Relaxed structures: SnPtSSe3

One point defect at a time was put into SnPtSSe3: Sn vacancy; Pt vacancy; H interstitial. The perfect cell has 24 atoms. Its lattice was held, and the atoms relaxed.

SnPtSSe3 (P3m1), relaxed in r2SCAN+D3(BJ) (VASP):
{"group": "P3m1", "cell": {"a": 3.723, "c": 11.446}, "sites": [["Pt", "1c", "2/3", "1/3", 0.5078], ["S", "1a", 0, 0, 0.6091], ["Se", "1a", 0, 0, 0.1364], ["Se", "1b", "1/3", "2/3", 0.3961], ["Se", "1b", "1/3", "2/3", 0.8553], ["Sn", "1c", "2/3", "1/3", 0.9952]]}

SnPtSSe3 (P3m1), relaxed in rev-vdW-DF2 (VASP):
{"group": "P3m1", "cell": {"a": 3.765, "c": 11.072}, "sites": [["Pt", "1b", "1/3", "2/3", 0.4927], ["S", "1a", 0, 0, 0.3885], ["Se", "1a", 0, 0, 0.8555], ["Se", "1c", "2/3", "1/3", 0.1509], ["Se", "1c", "2/3", "1/3", 0.6083], ["Sn", "1b", "1/3", "2/3", 0.0042]]}

A neutral Sn vacancy in SnPtSSe3 (P3m1), 24-atom cell, relaxed in r2SCAN+D3(BJ) (VASP):
{"group": "P3m1", "cell": {"a": 7.446, "c": 11.446}, "sites": [["Pt", "1a", 0, 0, 0.5011], ["Pt", "3d", 0.5001, 0.0002, 0.5022], ["S", "1b", "1/3", "2/3", 0.3999], ["S", "3d", 0.3345, 0.1672, 0.4002], ["Se", "1b", "1/3", "2/3", 0.8497], ["Se", "1c", "2/3", "1/3", 0.1342], ["Se", "1c", "2/3", "1/3", 0.6165], ["Se", "3d", 0.1663, 0.3326, 0.6133], ["Se", "3d", 0.1715, 0.3431, 0.1355], ["Se", "3d", 0.3221, 0.161, 0.8552], ["Sn", "3d", 0.5006, 0.0011, 0.9917]]}

A neutral Sn vacancy in SnPtSSe3 (P3m1), 24-atom cell, relaxed in rev-vdW-DF2 (VASP):
{"group": "P3m1", "cell": {"a": 7.53, "c": 11.072}, "sites": [["Pt", "1a", 0, 0, 0.5012], ["Pt", "3d", 0.5002, 0.0004, 0.5024], ["S", "1b", "1/3", "2/3", 0.3951], ["S", "3d", 0.3353, 0.1676, 0.3984], ["Se", "1b", "1/3", "2/3", 0.8433], ["Se", "1c", "2/3", "1/3", 0.1417], ["Se", "1c", "2/3", "1/3", 0.6257], ["Se", "3d", 0.1621, 0.3242, 0.1373], ["Se", "3d", 0.1664, 0.3328, 0.6176], ["Se", "3d", 0.3213, 0.1607, 0.8464], ["Sn", "3d", 0.5001, 0.0002, 0.9942]]}

A neutral Pt vacancy in SnPtSSe3 (P3m1), 24-atom cell, relaxed in r2SCAN+D3(BJ) (VASP):
23
Lattice="7.4457 0 0 -3.7228 6.4482 0 0 0 11.4465" pbc="T T T"
Sn 3.64 2.019 0.025
Sn 1.781 5.249 0.049
Sn -0.077 2.027 0.059
Sn -1.937 5.244 0.085
Se 5.506 0.956 1.645
Se 1.783 0.957 1.664
Se 3.642 4.131 1.659
Se -0.052 4.17 1.677
S 3.576 6.313 4.359
S 3.861 0.209 4.511
S 2.062 3.065 4.622
S -1.412 3.524 4.982
Pt -1.901 5.796 5.596
Pt 4.076 2.356 5.749
Pt 1.834 5.373 5.674
Se 1.766 1.674 6.415
Se -0.247 4.355 6.801
Se 3.799 4.549 6.969
Se 5.55 0.936 7.128
Se 1.768 3.112 9.864
Se 5.509 3.099 9.882
Se -0.122 6.293 9.879
Se 3.651 6.329 9.902

A neutral Pt vacancy in SnPtSSe3 (P3m1), 24-atom cell, relaxed in rev-vdW-DF2 (VASP):
23
Lattice="7.5305 0 0 -3.7652 6.5216 0 0 0 11.0719" pbc="T T T"
Sn 3.7 2.074 0.004
Sn 1.826 5.339 0.023
Sn -0.057 2.08 0.053
Sn -1.928 5.33 0.078
Se 1.828 0.997 1.675
Se 5.585 0.995 1.657
Se -0.015 4.245 1.69
Se 3.709 4.196 1.679
S 3.597 6.375 4.204
S 3.871 0.167 4.34
S 2.062 3.1 4.451
S -1.488 3.531 4.773
Pt -1.95 5.82 5.432
Pt 1.824 5.388 5.508
Pt 4.09 2.348 5.57
Se 1.762 1.64 6.279
Se -0.253 4.386 6.644
Se 3.816 4.552 6.811
Se 5.627 0.948 6.939
Se 1.801 3.178 9.44
Se -0.121 6.383 9.432
Se 5.593 3.154 9.461
Se 3.725 6.439 9.479

A neutral H interstitial in SnPtSSe3 (P3m1), 24-atom cell, relaxed in r2SCAN+D3(BJ) (VASP):
{"group": "P3m1", "cell": {"a": 7.446, "c": 11.446}, "sites": [["H", "1c", "2/3", "1/3", 0.2884], ["Pt", "1b", "1/3", "2/3", 0.4978], ["Pt", "3d", 0.3263, 0.1631, 0.4996], ["S", "1c", "2/3", "1/3", 0.4078], ["S", "3d", 0.1659, 0.3318, 0.3967], ["Se", "1a", 0, 0, 0.1456], ["Se", "1a", 0, 0, 0.6145], ["Se", "1c", "2/3", "1/3", 0.8643], ["Se", "3d", 0.003, 0.5015, 0.612], ["Se", "3d", 0.1653, 0.3305, 0.8632], ["Se", "3d", 0.5006, 0.0011, 0.1456], ["Sn", "1b", "1/3", "2/3", 0.0028], ["Sn", "3d", 0.3329, 0.1665, 0.0053]]}

A neutral H interstitial in SnPtSSe3 (P3m1), 24-atom cell, relaxed in rev-vdW-DF2 (VASP):
{"group": "P3m1", "cell": {"a": 7.53, "c": 11.072}, "sites": [["H", "1c", "2/3", "1/3", 0.2844], ["Pt", "1b", "1/3", "2/3", 0.5008], ["Pt", "3d", 0.3283, 0.1642, 0.5021], ["S", "1c", "2/3", "1/3", 0.4095], ["S", "3d", 0.1663, 0.3327, 0.3961], ["Se", "1a", 0, 0, 0.151], ["Se", "1a", 0, 0, 0.618], ["Se", "1c", "2/3", "1/3", 0.8552], ["Se", "3d", 0.0009, 0.5004, 0.15], ["Se", "3d", 0.0031, 0.5016, 0.6195], ["Se", "3d", 0.1641, 0.3282, 0.8525], ["Sn", "1b", "1/3", "2/3", 0.9976], ["Sn", "3d", 0.3331, 0.1665, 0.0039]]}
